Crystal record: Ta8Cu (I4/mmm)

This crystal was derived from Ta8Au (I4/mmm) by replacing Au by Cu.

The DFT code relaxed the cell in r2SCAN, with the DFT code's soft PAW datasets, plane waves to 500 eV, Gaussian smearing of 0.1 eV. A copy was also relaxed with the hybrid HSE06, PBEsol and the machine-learned potential PET-OMat-S.

Computing times, on virtual CPUs of a shared AMD EPYC server
Method | k-points | One run
r2SCAN | 9×9×9 | 2.3 min on 1 CPU
PBEsol | 9×9×9 | 59 s on 1 CPU
r2SCAN+D3(BJ)-ATM+SOC | 9×9×9 | 2.1 min on 2 CPUs
HSE06 | 9×9×9 | 1.8 min on 16 CPUs
HSE03 | 9×9×9 | 2 min on 16 CPUs
PET-OMat-S | n/a | under 1 s on 1 CPU
One run is the wall time to compute the 9-atom cell from scratch, at fixed geometry with those k-points, plus any analysis of its bands, orbitals and charges, which differs between methods.

HSE06 tends to make a metal's bands too wide and its moments too large, so a GGA is often nearer to measurement. The density of states is a broadened average over interpolated bands, and can be 20% or more from the value at the Fermi level itself.

Property | Method and value
Formation energy (eV/atom) | r2SCAN gives 0.047, HSE06 gives 0.044, PBEsol gives 0.047, PET-OMat-S gives 0.040
Volume per atom (Å³) | r2SCAN gives 17.41, HSE06 gives 17.52, PBEsol gives 17.06, PET-OMat-S gives 17.66
Bulk modulus (GPa) | PBEsol gives 201, PET-OMat-S gives 185
Density of states at E_F (states/eV per atom) | r2SCAN gives 0.86, HSE06 gives 0.67, PBEsol gives 0.92
Shear modulus (GPa) | PBEsol gives 66, PET-OMat-S gives 49
Debye temperature from elasticity (K) | PBEsol gives 262, PET-OMat-S gives 227

It has no band gap in r2SCAN, and the states at the Fermi level are mainly Ta d. It has none in HSE06 or HSE03 either.

At 0 K, r2SCAN finds no imaginary vibration at the zone centre. In r2SCAN it is unstable against its elements.

The crystal is tetragonal (I4/mmm). Its primitive cell in fractional coordinates:
a, b, c = 3.428, 6.976, 6.976 Å; α, β, γ = 93.46°, 104.22°, 75.78°
Ta 0.6638 0 0.3277
Ta 0.3362 0 0.6723
Ta 0.3362 0.3277 0
Ta 0.6638 0.6723 0
Ta 0.6698 0.3302 0.6698
Ta 0.3302 0.6698 0.3302
Ta 0 0.6698 0.6698
Ta 0 0.3302 0.3302
Cu 0 0 0